Relaxed structures: YbBO3

In YbBO3, one B atom in 8 was replaced by Al, Si or Ga. All runs used one cell of 40 atoms, in which the atoms and the lattice relaxed.

YbBO3 (R-3c), relaxed in SOGGA11 (VASP):
{"group": "R-3c", "cell": {"a": 4.917, "c": 16.767}, "sites": [["B", "6a", 0, 0, 0.25], ["O", "18e", 0, 0.2803, 0.75], ["Yb", "6b", 0, 0, 0]]}

Al substituting for B in YbBO3 (R-3c), 1 in 8, relaxed in r2SCAN (VASP):
{"group": "R3", "cell": {"a": 9.817, "c": 16.034}, "sites": [["Al", "3a", 0, 0, 0.3054], ["B", "3a", 0, 0, 0.7612], ["B", "9b", 0.165, 0.3376, 0.5807], ["B", "9b", 0.1675, 0.8246, 0.0761], ["O", "9b", 0.0236, 0.8508, 0.2584], ["O", "9b", 0.0258, 0.1516, 0.7568], ["O", "9b", 0.0259, 0.3384, 0.5812], ["O", "9b", 0.0288, 0.6859, 0.0849], ["O", "9b", 0.0342, 0.2028, 0.0793], ["O", "9b", 0.037, 0.8471, 0.5815], ["O", "9b", 0.1644, 0.6919, 0.5827], ["O", "9b", 0.1781, 0.0253, 0.4003], ["Yb", "3a", 0, 0, 0.4989], ["Yb", "3a", 0, 0, 0.9958], ["Yb", "9b", 0.173, 0.8139, 0.8388], ["Yb", "9b", 0.181, 0.365, 0.3347]]}

Al substituting for B in YbBO3 (R-3c), 1 in 8, relaxed in PBEsol (VASP):
{"group": "R3", "cell": {"a": 9.8, "c": 15.978}, "sites": [["Al", "3a", 0, 0, 0.3057], ["B", "3a", 0, 0, 0.761], ["B", "9b", 0.1655, 0.3381, 0.58], ["B", "9b", 0.1672, 0.824, 0.0751], ["O", "9b", 0.0256, 0.8514, 0.2574], ["O", "9b", 0.0261, 0.3395, 0.5809], ["O", "9b", 0.0276, 0.1529, 0.7564], ["O", "9b", 0.0283, 0.6846, 0.0843], ["O", "9b", 0.0344, 0.2022, 0.0785], ["O", "9b", 0.037, 0.8475, 0.5808], ["O", "9b", 0.1636, 0.6904, 0.5817], ["O", "9b", 0.1775, 0.0246, 0.3994], ["Yb", "3a", 0, 0, 0.4981], ["Yb", "3a", 0, 0, 0.9947], ["Yb", "9b", 0.1739, 0.8132, 0.8382], ["Yb", "9b", 0.1811, 0.3663, 0.3341]]}

Al substituting for B in YbBO3 (R-3c), 1 in 8, relaxed in SOGGA11 (VASP):
{"group": "R3", "cell": {"a": 9.881, "c": 16.578}, "sites": [["Al", "3a", 0, 0, 0.3053], ["B", "3a", 0, 0, 0.7553], ["B", "9b", 0.1619, 0.3356, 0.5806], ["B", "9b", 0.1676, 0.8257, 0.0758], ["O", "9b", 0.0159, 0.8463, 0.2594], ["O", "9b", 0.0234, 0.1497, 0.7529], ["O", "9b", 0.024, 0.3364, 0.5801], ["O", "9b", 0.0298, 0.6879, 0.0842], ["O", "9b", 0.0347, 0.2035, 0.0806], ["O", "9b", 0.0375, 0.8466, 0.5792], ["O", "9b", 0.1675, 0.6966, 0.5836], ["O", "9b", 0.1797, 0.4868, 0.0666], ["Yb", "3a", 0, 0, 0.4966], ["Yb", "3a", 0, 0, 0.9971], ["Yb", "9b", 0.1683, 0.8153, 0.8395], ["Yb", "9b", 0.1777, 0.8158, 0.3328]]}

Si substituting for B in YbBO3 (R-3c), 1 in 8, spin-polarized, relaxed in r2SCAN (VASP):
{"group": "R3", "cell": {"a": 9.865, "c": 15.973}, "sites": [["B", "3a", 0, 0, 0.7536], ["B", "9b", 0.0034, 0.4952, 0.7476], ["B", "9b", 0.1594, 0.3334, 0.5789], ["O", "9b", 0.0195, 0.8544, 0.2537], ["O", "9b", 0.0226, 0.3391, 0.5842], ["O", "9b", 0.0246, 0.1846, 0.0811], ["O", "9b", 0.0317, 0.1523, 0.7494], ["O", "9b", 0.0367, 0.6962, 0.0821], ["O", "9b", 0.0378, 0.8488, 0.5783], ["O", "9b", 0.144, 0.462, 0.0826], ["O", "9b", 0.1674, 0.6976, 0.5772], ["Si", "3a", 0, 0, 0.288], ["Yb", "3a", 0, 0, 0.4856], ["Yb", "3a", 0, 0, 0.9928], ["Yb", "9b", 0.1682, 0.8198, 0.8343], ["Yb", "9b", 0.1784, 0.8142, 0.3345]]}

Si substituting for B in YbBO3 (R-3c), 1 in 8, spin-polarized, relaxed in PBEsol (VASP):
{"group": "R3", "cell": {"a": 9.845, "c": 15.888}, "sites": [["B", "3a", 0, 0, 0.7548], ["B", "9b", 0.003, 0.4942, 0.7483], ["B", "9b", 0.1587, 0.3335, 0.5794], ["O", "9b", 0.0214, 0.3393, 0.5854], ["O", "9b", 0.0215, 0.8549, 0.2565], ["O", "9b", 0.0241, 0.1838, 0.082], ["O", "9b", 0.0376, 0.696, 0.0834], ["O", "9b", 0.0382, 0.8498, 0.5785], ["O", "9b", 0.039, 0.1552, 0.7497], ["O", "9b", 0.1424, 0.4626, 0.0828], ["O", "9b", 0.1676, 0.6974, 0.5777], ["Si", "3a", 0, 0, 0.2931], ["Yb", "3a", 0, 0, 0.4858], ["Yb", "3a", 0, 0, 0.9931], ["Yb", "9b", 0.1686, 0.817, 0.8361], ["Yb", "9b", 0.1795, 0.8115, 0.3362]]}

Si substituting for B in YbBO3 (R-3c), 1 in 8, spin-polarized, relaxed in SOGGA11 (VASP):
{"group": "R3", "cell": {"a": 9.917, "c": 16.636}, "sites": [["B", "3a", 0, 0, 0.7522], ["B", "9b", 0, 0.4946, 0.2481], ["B", "9b", 0.0036, 0.4985, 0.7489], ["O", "9b", 0.011, 0.8499, 0.2534], ["O", "9b", 0.0179, 0.1467, 0.7505], ["O", "9b", 0.0238, 0.3367, 0.584], ["O", "9b", 0.0257, 0.1879, 0.0831], ["O", "9b", 0.0326, 0.6958, 0.0829], ["O", "9b", 0.0355, 0.844, 0.581], ["O", "9b", 0.152, 0.4641, 0.0832], ["O", "9b", 0.1686, 0.698, 0.5806], ["Si", "3a", 0, 0, 0.2871], ["Yb", "3a", 0, 0, 0.4868], ["Yb", "3a", 0, 0, 0.9973], ["Yb", "9b", 0.1667, 0.8262, 0.8348], ["Yb", "9b", 0.1742, 0.8182, 0.3334]]}

Ga substituting for B in YbBO3 (R-3c), 1 in 8, relaxed in r2SCAN (VASP):
{"group": "R3", "cell": {"a": 9.857, "c": 16.057}, "sites": [["B", "3a", 0, 0, 0.7596], ["B", "9b", 0.1624, 0.3371, 0.581], ["B", "9b", 0.1682, 0.828, 0.0774], ["Ga", "3a", 0, 0, 0.3016], ["O", "9b", 0.0215, 0.8422, 0.2564], ["O", "9b", 0.0238, 0.3383, 0.5822], ["O", "9b", 0.0261, 0.1509, 0.7552], ["O", "9b", 0.0302, 0.6884, 0.0842], ["O", "9b", 0.0321, 0.1997, 0.0801], ["O", "9b", 0.0395, 0.8492, 0.5818], ["O", "9b", 0.1678, 0.6953, 0.5816], ["O", "9b", 0.1737, 0.4836, 0.0708], ["Yb", "3a", 0, 0, 0.498], ["Yb", "3a", 0, 0, 0.9962], ["Yb", "9b", 0.1701, 0.817, 0.8374], ["Yb", "9b", 0.1823, 0.8168, 0.3346]]}

Ga substituting for B in YbBO3 (R-3c), 1 in 8, relaxed in PBEsol (VASP):
{"group": "R3", "cell": {"a": 9.841, "c": 15.997}, "sites": [["B", "3a", 0, 0, 0.7598], ["B", "9b", 0.1626, 0.3375, 0.5809], ["B", "9b", 0.1684, 0.8281, 0.0774], ["Ga", "3a", 0, 0, 0.3017], ["O", "9b", 0.023, 0.8427, 0.2565], ["O", "9b", 0.0235, 0.3391, 0.5827], ["O", "9b", 0.0288, 0.1524, 0.7551], ["O", "9b", 0.0301, 0.6876, 0.0842], ["O", "9b", 0.0318, 0.1987, 0.0801], ["O", "9b", 0.0394, 0.8497, 0.5817], ["O", "9b", 0.1674, 0.6943, 0.5811], ["O", "9b", 0.1725, 0.4836, 0.0709], ["Yb", "3a", 0, 0, 0.4975], ["Yb", "3a", 0, 0, 0.9958], ["Yb", "9b", 0.1707, 0.8162, 0.8374], ["Yb", "9b", 0.1831, 0.8162, 0.3349]]}

Ga substituting for B in YbBO3 (R-3c), 1 in 8, relaxed in SOGGA11 (VASP):
{"group": "R3", "cell": {"a": 9.919, "c": 16.622}, "sites": [["B", "3a", 0, 0, 0.7546], ["B", "9b", 0.1599, 0.3353, 0.5808], ["B", "9b", 0.1675, 0.8281, 0.0769], ["Ga", "3a", 0, 0, 0.303], ["O", "9b", 0.0138, 0.838, 0.2575], ["O", "9b", 0.0222, 0.3359, 0.5807], ["O", "9b", 0.0226, 0.1486, 0.7523], ["O", "9b", 0.0302, 0.6898, 0.0835], ["O", "9b", 0.0331, 0.201, 0.0811], ["O", "9b", 0.0395, 0.8483, 0.5799], ["O", "9b", 0.1705, 0.6995, 0.5827], ["O", "9b", 0.1746, 0.4825, 0.07], ["Yb", "3a", 0, 0, 0.4963], ["Yb", "3a", 0, 0, 0.9975], ["Yb", "9b", 0.1663, 0.8188, 0.838], ["Yb", "9b", 0.1764, 0.8145, 0.3325]]}
